Relaxed structures: ZrMoSn2S8

In ZrMoSn2S8, every Mo atom was replaced by Ta, W or Re. Each began in the structure of ZrMoSn2S8, and the atoms and the lattice relaxed within its symmetry.

ZrMoSn2S8 (C2/m), relaxed in PBEsol:
{"group": "C2/m", "cell": {"a": 12.494, "b": 7.364, "c": 6.976, "beta": 122.87}, "sites": [["Mo", "2c", 0, 0, 0.5], ["S", "4i", 0.2285, 0, 0.7354], ["S", "4i", 0.2442, 0, 0.2296], ["S", "8j", 0.0016, 0.2398, 0.2651], ["Sn", "4f", 0.25, 0.25, 0.5], ["Zr", "2a", 0, 0, 0]]}

ZrMoSn2S8 (C2/m), relaxed in r2SCAN+D3(BJ)-ATM+SOC:
{"group": "C2/m", "cell": {"a": 12.545, "b": 7.351, "c": 7.088, "beta": 123.24}, "sites": [["Mo", "2c", 0, 0, 0.5], ["S", "4i", 0.2307, 0, 0.7323], ["S", "4i", 0.2451, 0, 0.2357], ["S", "8j", 0.0023, 0.2395, 0.2657], ["Sn", "4f", 0.25, 0.25, 0.5], ["Zr", "2a", 0, 0, 0]]}

ZrMoSn2S8 (C2/m), relaxed in HSE06:
{"group": "C2/m", "cell": {"a": 12.661, "b": 7.405, "c": 7.153, "beta": 123.77}, "sites": [["Mo", "2c", 0, 0, 0.5], ["S", "4i", 0.2289, 0, 0.7232], ["S", "4i", 0.246, 0, 0.2437], ["S", "8j", 0.0025, 0.234, 0.2657], ["Sn", "4f", 0.25, 0.25, 0.5], ["Zr", "2a", 0, 0, 0]]}

ZrMoSn2S8 (C2/m), relaxed in HSE12s+SOC:
{"group": "C2/m", "cell": {"a": 12.638, "b": 7.333, "c": 7.141, "beta": 123.41}, "sites": [["Mo", "2c", 0, 0, 0.5], ["S", "4i", 0.2329, 0, 0.7264], ["S", "4i", 0.2452, 0, 0.2439], ["S", "8j", 0.0043, 0.2366, 0.2668], ["Sn", "4f", 0.25, 0.25, 0.5], ["Zr", "2a", 0, 0, 0]]}

ZrTaSn2S8 (C2/m), relaxed in PBEsol:
{"group": "C2/m", "cell": {"a": 12.628, "b": 7.343, "c": 7.108, "beta": 123.3}, "sites": [["S", "4i", 0.2325, 0, 0.7397], ["S", "4i", 0.243, 0, 0.2357], ["S", "8j", 0.0013, 0.2408, 0.2613], ["Sn", "4f", 0.25, 0.25, 0.5], ["Ta", "2c", 0, 0, 0.5], ["Zr", "2a", 0, 0, 0]]}

ZrTaSn2S8 (C2/m), relaxed in r2SCAN+D3(BJ)-ATM+SOC:
{"group": "C2/m", "cell": {"a": 12.669, "b": 7.346, "c": 7.184, "beta": 123.57}, "sites": [["S", "4i", 0.2335, 0, 0.737], ["S", "4i", 0.2439, 0, 0.2402], ["S", "8j", 0.0022, 0.2407, 0.2625], ["Sn", "4f", 0.25, 0.25, 0.5], ["Ta", "2c", 0, 0, 0.5], ["Zr", "2a", 0, 0, 0]]}

ZrTaSn2S8 (C2/m), relaxed in HSE06:
{"group": "C2/m", "cell": {"a": 12.707, "b": 7.423, "c": 7.207, "beta": 123.37}, "sites": [["S", "4i", 0.2318, 0, 0.7326], ["S", "4i", 0.242, 0, 0.2418], ["S", "8j", 0.0035, 0.2372, 0.2639], ["Sn", "4f", 0.25, 0.25, 0.5], ["Ta", "2c", 0, 0, 0.5], ["Zr", "2a", 0, 0, 0]]}

ZrTaSn2S8 (C2/m), relaxed in HSE12s+SOC:
{"group": "C2/m", "cell": {"a": 12.684, "b": 7.397, "c": 7.202, "beta": 123.39}, "sites": [["S", "4i", 0.232, 0, 0.7319], ["S", "4i", 0.2423, 0, 0.2428], ["S", "8j", 0.0039, 0.2375, 0.2644], ["Sn", "4f", 0.25, 0.25, 0.5], ["Ta", "2c", 0, 0, 0.5], ["Zr", "2a", 0, 0, 0]]}

ZrWSn2S8 (C2/m), relaxed in r2SCAN+D3(BJ)-ATM+SOC:
{"group": "C2/m", "cell": {"a": 12.6, "b": 7.368, "c": 7.106, "beta": 123.23}, "sites": [["S", "4i", 0.2281, 0, 0.7311], ["S", "4i", 0.2431, 0, 0.2332], ["S", "8j", 0.0027, 0.238, 0.2678], ["Sn", "4f", 0.25, 0.25, 0.5], ["W", "2c", 0, 0, 0.5], ["Zr", "2a", 0, 0, 0]]}

ZrWSn2S8 (C2/m), relaxed in HSE12s+SOC:
{"group": "C2/m", "cell": {"a": 12.676, "b": 7.369, "c": 7.141, "beta": 123.36}, "sites": [["S", "4i", 0.229, 0, 0.7247], ["S", "4i", 0.243, 0, 0.2398], ["S", "8j", 0.0049, 0.2355, 0.2691], ["Sn", "4f", 0.25, 0.25, 0.5], ["W", "2c", 0, 0, 0.5], ["Zr", "2a", 0, 0, 0]]}

ZrReSn2S8 (C2/m), relaxed in PBEsol:
{"group": "C2/m", "cell": {"a": 12.513, "b": 7.411, "c": 6.889, "beta": 122.55}, "sites": [["Re", "2c", 0, 0, 0.5], ["S", "4i", 0.2234, 0, 0.7311], ["S", "4i", 0.2421, 0, 0.2229], ["S", "8j", 0.0033, 0.2377, 0.27], ["Sn", "4f", 0.25, 0.25, 0.5], ["Zr", "2a", 0, 0, 0]]}

ZrReSn2S8 (C2/m), relaxed in r2SCAN+D3(BJ)-ATM+SOC:
{"group": "C2/m", "cell": {"a": 12.535, "b": 7.37, "c": 7.01, "beta": 122.9}, "sites": [["Re", "2c", 0, 0, 0.5], ["S", "4i", 0.2265, 0, 0.7288], ["S", "4i", 0.2439, 0, 0.2311], ["S", "8j", 0.0036, 0.238, 0.2703], ["Sn", "4f", 0.25, 0.25, 0.5], ["Zr", "2a", 0, 0, 0]]}

ZrReSn2S8 (C2/m), relaxed in HSE06:
{"group": "C2/m", "cell": {"a": 12.614, "b": 7.451, "c": 7.06, "beta": 122.84}, "sites": [["Re", "2c", 0, 0, 0.5], ["S", "4i", 0.2238, 0, 0.7205], ["S", "4i", 0.2418, 0, 0.2331], ["S", "8j", 0.0057, 0.232, 0.2735], ["Sn", "4f", 0.25, 0.25, 0.5], ["Zr", "2a", 0, 0, 0]]}

ZrReSn2S8 (C2/m), relaxed in HSE12s+SOC:
{"group": "C2/m", "cell": {"a": 12.558, "b": 7.384, "c": 7.053, "beta": 122.92}, "sites": [["Re", "2c", 0, 0, 0.5], ["S", "4i", 0.2273, 0, 0.7237], ["S", "4i", 0.2435, 0, 0.2374], ["S", "8j", 0.0053, 0.2351, 0.272], ["Sn", "4f", 0.25, 0.25, 0.5], ["Zr", "2a", 0, 0, 0]]}
